Ba3V2IrO9 (P63/mmc)

The starting structure is that of SrIrO3 (Cmcm), with the Ir on one of its sites replaced by V, and Sr replaced by Ba.

Method
VASP relaxed the atoms and the lattice in PBE+U, with PBE PAW potentials (O, V_pv, Ba_sv_GW, Ir), a 520 eV cutoff, Gaussian smearing of 0.05 eV, U = 3.25 eV on V d and 5×5×2 k-points along the computed cell's own vectors. r2SCAN was run once at that geometry, with no U, from the same starting spins. The spins are collinear and spin–orbit coupling is left out, so no moment has an orbital part. An atom's moment is the part within a sphere round it, so the atoms' moments needn't add up to the cell's. In a test, such moments on V to Ni lay typically 0.2 to 0.4 μB from measured ordered moments. In a test, a search of spin orders like the one below ended with antiparallel spins for three in four known antiferromagnets, and with parallel ones for seven in eight ferromagnets.

Computing times, on virtual CPUs of a shared Intel Xeon server
Method | k-points | Work | Runs | Total CPU time
PBE+U (VASP) | 5×5×2 | 1 cell of 30 atoms, relaxed | 8 | 13 h
r2SCAN (VASP) | 5×5×2 | 1 cell of 30 atoms, fixed geometry | 1 | 1.9 h
A total includes any relaxation, mostly from another method's geometry, and further runs for band edges, spin states, other properties or references, whose cells and meshes can differ.

In a metal, r2SCAN tends to overstate moments. The PBE+U formation energy is against the pure elements, each relaxed by the same method but with no U on V. It includes the fitted corrections of Wang et al. (2021) that the Materials Project uses: −0.687 eV for each O and −1.700 eV for each V. In a test on known compounds, such values lay typically 0.05 eV per atom from measured enthalpies, and over 0.18 in one case of ten. It doesn't show whether the crystal is stable against other compounds.

Structure
The crystal is hexagonal (P63/mmc). Its 30-atom cell in extended XYZ format, in Å:
30
Lattice="2.8871 -5.0006 0 2.8871 5.0006 0 0 0 13.8974" pbc="T T T"
O 1.449 0.836 5.8
O 4.325 0.836 1.149
O 4.325 -0.836 8.098
O 1.449 -0.836 12.748
O 2.887 3.328 1.149
O 2.887 3.328 5.8
O 2.887 -3.328 12.748
O 2.887 -3.328 8.098
O 4.325 0.836 5.8
O 1.449 0.836 1.149
O 1.449 -0.836 8.098
O 4.325 -0.836 12.748
O 2.887 -0.167 10.423
O 2.887 0.167 3.474
O 1.588 -2.417 10.423
O 4.186 -2.417 10.423
O 4.186 2.417 3.474
O 1.588 2.417 3.474
V 2.887 1.667 2.163
V 2.887 1.667 4.786
V 2.887 -1.667 11.734
V 2.887 -1.667 9.112
Ba 0 0 10.423
Ba 0 0 3.474
Ba 2.887 1.667 12.58
Ba 2.887 1.667 8.266
Ba 2.887 -1.667 1.317
Ba 2.887 -1.667 5.632
Ir 0 0 0
Ir 0 0 6.949

Spin moments in μB, in the same order of atoms:
PBE+U: 0.06 −0.06 0.06 −0.06 −0.06 0.06 −0.06 0.06 0.06 −0.06 0.06 −0.06 0.00 0.00 0.00 0.00 0.00 0.00 0.96 −0.96 0.96 −0.96 0.00 0.00 0.00 0.00 0.00 0.00 −0.50 0.50
r2SCAN: 0.03 −0.03 0.03 −0.03 −0.03 0.03 −0.03 0.03 0.03 −0.03 0.03 −0.03 0.00 0.00 0.00 0.00 0.00 0.00 0.67 −0.68 0.67 −0.68 0.00 0.00 0.00 0.00 0.00 0.00 −0.25 0.25

Results
Net spin moment of the 30-atom cell: PBE+U gives 0.00 μB, r2SCAN gives 0.01 μB
Formation energy: PBE+U gives −2.603 eV/atom
Volume: PBE+U gives 13.38 Å³ per atom

In PBE+U the state given has antiparallel spins that cancel, and no gap or one of under 0.1 eV. Its spins started with sizes of 3 μB on V and 1 μB on Ir. The crystal was first relaxed from a start with parallel spins, and two other patterns of signs were then tried at that geometry. The lower lay 11 meV per atom of Ir or V below the first state, so it was relaxed in its turn and is the one given. The first had antiparallel spins that don't cancel, with a net moment of 2.00 μB for this cell. An order that wasn't tried may lie lower. The relaxation kept the symmetry of the atoms and their starting spins. Any distortions of under 0.02 Å were then averaged out. The crystal started in the space group Cmcm and ended in P63/mmc. That change may belong to this one state at 0 K, and need not be seen in a sample.